Relaxed structures: Ca2Bi3

In Ca2Bi3, a fraction x of the Ca atoms was replaced by Sr. Every composition used one cell of 10 atoms with 4 of these sites, and the atoms and the lattice relaxed.

Ca2Bi3 (C2/m), relaxed in PBEsol (our DFT code):
{"group": "C2/m", "cell": {"a": 9.047, "b": 9.002, "c": 4.379, "beta": 118.58}, "sites": [["Bi", "2c", 0, 0, 0.5], ["Bi", "4i", 0.2012, 0.5, 0.7031], ["Ca", "4g", 0, 0.2763, 0]]}

Ca2Bi3 (C2/m), relaxed in BEEF-vdW (VASP):
{"group": "C2/m", "cell": {"a": 9.298, "b": 9.245, "c": 4.499, "beta": 118.35}, "sites": [["Bi", "2c", 0, 0, 0.5], ["Bi", "4i", 0.2009, 0.5, 0.7048], ["Ca", "4g", 0, 0.2757, 0]]}

Ca2Bi3 (C2/m), relaxed in HSE06 (our DFT code):
{"group": "C2/m", "cell": {"a": 9.162, "b": 9.243, "c": 4.331, "beta": 118.09}, "sites": [["Bi", "2c", 0, 0, 0.5], ["Bi", "4i", 0.1996, 0.5, 0.6987], ["Ca", "4g", 0, 0.2727, 0]]}

SrCa3Bi6 (C2), relaxed in r2SCAN (our DFT code):
{"group": "C2", "cell": {"a": 9.179, "b": 9.293, "c": 8.88, "beta": 118.7}, "sites": [["Bi", "4c", 0.011, 0.9956, 0.7541], ["Bi", "4c", 0.2, 0.5, 0.8409], ["Bi", "4c", 0.2011, 0.5032, 0.3605], ["Ca", "2a", 0, 0.7249, 0], ["Ca", "2b", 0, 0.2712, 0.5], ["Ca", "2b", 0, 0.7286, 0.5], ["Sr", "2a", 0, 0.2777, 0]]}

SrCaBi3 (C2/c), relaxed in BEEF-vdW (VASP):
{"group": "C2/c", "cell": {"a": 9.376, "b": 9.506, "c": 9.211, "beta": 119.39}, "sites": [["Bi", "4a", 0, 0, 0], ["Bi", "8f", 0.2022, 0.4965, 0.6007], ["Ca", "4e", 0, 0.2748, 0.25], ["Sr", "4e", 0, 0.2767, 0.75]]}

SrCaBi3 (C2/c), relaxed in r2SCAN (our DFT code):
{"group": "C2/c", "cell": {"a": 9.223, "b": 9.419, "c": 8.998, "beta": 119.21}, "sites": [["Bi", "4a", 0, 0, 0], ["Bi", "8f", 0.2016, 0.4966, 0.6], ["Ca", "4e", 0, 0.2733, 0.25], ["Sr", "4e", 0, 0.2757, 0.75]]}

SrCaBi3 (C2/c), relaxed in HSE06 (our DFT code):
{"group": "C2/c", "cell": {"a": 9.192, "b": 9.471, "c": 8.937, "beta": 119.14}, "sites": [["Bi", "4a", 0, 0, 0], ["Bi", "8f", 0.2012, 0.4969, 0.5995], ["Ca", "4e", 0, 0.2726, 0.25], ["Sr", "4e", 0, 0.2745, 0.75]]}

Sr3CaBi6 (C2), relaxed in r2SCAN (our DFT code):
{"group": "C2", "cell": {"a": 9.223, "b": 9.551, "c": 9.079, "beta": 119.23}, "sites": [["Bi", "4c", 0.0115, 0.9958, 0.7543], ["Bi", "4c", 0.201, 0.503, 0.8422], ["Bi", "4c", 0.2023, 0.5002, 0.3611], ["Ca", "2b", 0, 0.7296, 0.5], ["Sr", "2a", 0, 0.2768, 0], ["Sr", "2a", 0, 0.7231, 0], ["Sr", "2b", 0, 0.2725, 0.5]]}

Sr2Bi3 (C2/m), relaxed in PBEsol (our DFT code):
{"group": "C2/m", "cell": {"a": 9.13, "b": 9.522, "c": 4.56, "beta": 119.81}, "sites": [["Bi", "2c", 0, 0, 0.5], ["Bi", "4i", 0.2031, 0.5, 0.7044], ["Sr", "4g", 0, 0.2763, 0]]}
